Relaxed structures: TiN

Films of TiN with (110) faces were cut to different thicknesses. Each has the bulk's composition, and bare surfaces. The in-plane lattice was held at the bulk's, and all atoms relaxed.

The (110) surface of TiN (Fm-3m), 10.4 Å film, relaxed in PBEsol (Quantum ESPRESSO):
14
Lattice="2.9731 0 0 0 4.2046 0 0 0 21.9229" pbc="T T F"
N 1.487 0 6.533
Ti 1.487 2.102 6.668
Ti 0 0 7.914
N 0 2.102 7.966
N 1.487 0 9.49
Ti 1.487 2.102 9.452
Ti 0 0 10.961
N 0 2.102 10.961
N 1.487 0 12.433
Ti 1.487 2.102 12.471
Ti 0 0 14.009
N 0 2.102 13.957
Ti 1.487 2.102 15.255
N 1.487 0 15.39
